Relaxed structures: TiWSe5

In TiWSe5 at 2.5 GPa, every Ti atom was replaced by Nb or Sn. Each began in the structure of TiWSe5, and the atoms and the lattice relaxed at 2.5 GPa within its symmetry.

NbWSe5 (Pmn21), at 2.5 GPa, relaxed in PBE (VASP):
{"group": "Pmn2_1", "cell": {"a": 4.69, "b": 5.825, "c": 15.112}, "sites": [["Nb", "2a", 0, 0.876, 0.8504], ["Se", "2a", 0, 0.0189, 0.0025], ["Se", "2a", 0, 0.4852, 0.8546], ["Se", "2a", 0, 0.4903, 0.1453], ["Se", "2a", 0, 0.9657, 0.3188], ["Se", "2a", 0, 0.9808, 0.6769], ["W", "2a", 0, 0.8723, 0.1516]]}

SnWSe5 (Pmn21), at 2.5 GPa, relaxed in PBE (VASP):
{"group": "Pmn2_1", "cell": {"a": 3.46, "b": 6.59, "c": 16.005}, "sites": [["Se", "2a", 0, 0.1563, 0.0022], ["Se", "2a", 0, 0.5907, 0.9484], ["Se", "2a", 0, 0.6666, 0.0912], ["Se", "2a", 0, 0.7335, 0.699], ["Se", "2a", 0, 0.8029, 0.2686], ["Sn", "2a", 0, 0.946, 0.8518], ["W", "2a", 0, 0.0303, 0.1387]]}
